Relaxed structures: SrCu

In SrCu, every Sr atom was replaced by Ca, Ba or La. Each began in the structure of SrCu, and the atoms and the lattice relaxed within its symmetry.

SrCu (R-3m), relaxed in rev-vdW-DF2 (VASP):
{"group": "R-3m", "cell": {"a": 4.31, "c": 22.783}, "sites": [["Cu", "6c", 0, 0, 0.3331], ["Sr", "6c", 0, 0, 0.0866]]}

SrCu (R-3m), relaxed in rSCAN (VASP):
{"group": "R-3m", "cell": {"a": 4.314, "c": 23.451}, "sites": [["Cu", "6c", 0, 0, 0.3331], ["Sr", "6c", 0, 0, 0.0845]]}

SrCu (R-3m), relaxed in vdW-DF2 (SIESTA):
{"group": "R-3m", "cell": {"a": 4.43, "c": 23.012}, "sites": [["Cu", "6c", 0, 0, 0.333], ["Sr", "6c", 0, 0, 0.0881]]}

CaCu (R-3m), relaxed in r2SCAN (our DFT code):
{"group": "R-3m", "cell": {"a": 4.138, "c": 21.463}, "sites": [["Ca", "6c", 0, 0, 0.0873], ["Cu", "6c", 0, 0, 0.3329]]}

CaCu (R-3m), relaxed in PBEsol (our DFT code):
{"group": "R-3m", "cell": {"a": 4.123, "c": 20.961}, "sites": [["Ca", "6c", 0, 0, 0.0873], ["Cu", "6c", 0, 0, 0.3328]]}

CaCu (R-3m), relaxed in rev-vdW-DF2 (VASP):
{"group": "R-3m", "cell": {"a": 4.169, "c": 20.788}, "sites": [["Ca", "6c", 0, 0, 0.0883], ["Cu", "6c", 0, 0, 0.3327]]}

CaCu (R-3m), relaxed in rSCAN (VASP):
{"group": "R-3m", "cell": {"a": 4.151, "c": 21.485}, "sites": [["Ca", "6c", 0, 0, 0.0871], ["Cu", "6c", 0, 0, 0.3327]]}

CaCu (R-3m), relaxed in vdW-DF2 (SIESTA):
{"group": "R-3m", "cell": {"a": 4.281, "c": 20.882}, "sites": [["Ca", "6c", 0, 0, 0.0903], ["Cu", "6c", 0, 0, 0.3319]]}

BaCu (R-3m), relaxed in rev-vdW-DF2 (VASP):
{"group": "R-3m", "cell": {"a": 4.436, "c": 24.218}, "sites": [["Ba", "6c", 0, 0, 0.085], ["Cu", "6c", 0, 0, 0.3332]]}

BaCu (R-3m), relaxed in rSCAN (VASP):
{"group": "R-3m", "cell": {"a": 4.464, "c": 24.997}, "sites": [["Ba", "6c", 0, 0, 0.0825], ["Cu", "6c", 0, 0, 0.3333]]}

BaCu (R-3m), relaxed in vdW-DF2 (SIESTA):
{"group": "R-3m", "cell": {"a": 4.585, "c": 24.57}, "sites": [["Ba", "6c", 0, 0, 0.0865], ["Cu", "6c", 0, 0, 0.3336]]}

LaCu (R-3m), relaxed in r2SCAN (our DFT code):
{"group": "R-3m", "cell": {"a": 4.33, "c": 19.356}, "sites": [["Cu", "6c", 0, 0, 0.3318], ["La", "6c", 0, 0, 0.0901]]}

LaCu (R-3m), relaxed in PBEsol (our DFT code):
{"group": "R-3m", "cell": {"a": 4.281, "c": 18.349}, "sites": [["Cu", "6c", 0, 0, 0.331], ["La", "6c", 0, 0, 0.0936]]}

LaCu (R-3m), relaxed in rev-vdW-DF2 (VASP):
{"group": "R-3m", "cell": {"a": 4.307, "c": 18.851}, "sites": [["Cu", "6c", 0, 0, 0.3309], ["La", "6c", 0, 0, 0.0939]]}

LaCu (R-3m), relaxed in rSCAN (VASP):
{"group": "R-3m", "cell": {"a": 4.325, "c": 19.388}, "sites": [["Cu", "6c", 0, 0, 0.3316], ["La", "6c", 0, 0, 0.0904]]}

LaCu (R-3m), relaxed in vdW-DF2 (SIESTA):
{"group": "R-3m", "cell": {"a": 4.387, "c": 20.418}, "sites": [["Cu", "6c", 0, 0, 0.3324], ["La", "6c", 0, 0, 0.0924]]}

LaCu (R-3m), held on the lattice of SrCu, relaxed in r2SCAN (our DFT code):
{"group": "R-3m", "cell": {"a": 4.302, "c": 23.408}, "sites": [["Cu", "6c", 0, 0, 0.3334], ["La", "6c", 0, 0, 0.0778]]}

LaCu (R-3m), held on the lattice of SrCu, relaxed in PBEsol (our DFT code):
{"group": "R-3m", "cell": {"a": 4.257, "c": 22.879}, "sites": [["Cu", "6c", 0, 0, 0.3335], ["La", "6c", 0, 0, 0.0784]]}

LaCu (R-3m), held on the lattice of SrCu, relaxed in rev-vdW-DF2 (VASP):
{"group": "R-3m", "cell": {"a": 4.31, "c": 22.781}, "sites": [["Cu", "6c", 0, 0, 0.3335], ["La", "6c", 0, 0, 0.081]]}

LaCu (R-3m), held on the lattice of SrCu, relaxed in rSCAN (VASP):
{"group": "R-3m", "cell": {"a": 4.314, "c": 23.43}, "sites": [["Cu", "6c", 0, 0, 0.3333], ["La", "6c", 0, 0, 0.0774]]}

LaCu (R-3m), held on the lattice of SrCu, relaxed in vdW-DF2 (SIESTA):
{"group": "R-3m", "cell": {"a": 4.431, "c": 23.0}, "sites": [["Cu", "6c", 0, 0, 0.3338], ["La", "6c", 0, 0, 0.0855]]}
